Computed properties of HfRh6Ga (P4/mmm)

The starting structure is a calculated one from the Alexandria database (agm005811998).

The geometry is from r2SCAN (our DFT code, 500 eV cutoff) under symmetry constraints. Values from PBEsol (our DFT code) follow a separate relaxation.

Computing times, on virtual CPUs of a shared AMD EPYC server
Method | k-points | One run
r2SCAN (our DFT code) | 7×7×10 | 69 s on 1 CPU
PBEsol (our DFT code) | 7×7×10 | 44 s on 1 CPU
MS0 (VASP) | 7×7×10 | not given
LAK (VASP) | 7×7×10 | not given
HSE06 (our DFT code) | 6×6×8 | 68 s on 6 CPUs
HSE03 (our DFT code) | 6×6×8 | 62 s on 6 CPUs
One run is the wall time to compute the 8-atom cell from scratch, at fixed geometry with those k-points, plus any analysis of its bands, orbitals and charges, which differs between methods.

The resistivity is only the part that phonons cause in a perfect, ordered crystal, by the Boltzmann equation with harmonic phonons and no thermal expansion. In tests, half of 74 compounds measured 1.1 to 2 times r2SCAN's value, or 1.2 to 2.1 times PBEsol's, in part from their defects. A quarter measured more, carbides often several times as much, and a few about a third less than was computed. Spin-orbit coupling is left out, and can matter with Hf: in tests with Ta, W, Re, Ir and Pt, leaving it out put the resistivity 4 to 36% low. The mean over directions is the inverse of the mean conductivity, and is near a polycrystal's value.

Property | Method and value
Formation energy (eV/atom) | r2SCAN gives −0.541, PBEsol gives −0.505
Volume per atom (Å³) | r2SCAN gives 14.43, PBEsol gives 14.22
Resistivity from phonons at 300 K (mean over directions), in μΩ cm | r2SCAN gives 25.5, PBEsol gives 23.2
Bulk modulus (GPa) | PBEsol gives 245

It has no band gap in r2SCAN, and the states at the Fermi level are mainly Rh d. It has none in HSE06 or HSE03 either.

At 0 K, r2SCAN finds no imaginary vibration in a supercell of 128 atoms.

The crystal is tetragonal (P4/mmm). Its primitive cell in extended XYZ format, in Å:
8
Lattice="5.4831 0 0 0 5.4831 0 0 0 3.8405" pbc="T T T"
Ga 2.742 2.742 0
Rh 0 2.742 0
Rh 2.742 0 0
Rh 1.411 1.411 1.92
Rh 4.072 4.072 1.92
Rh 4.072 1.411 1.92
Rh 1.411 4.072 1.92
Hf 0 0 0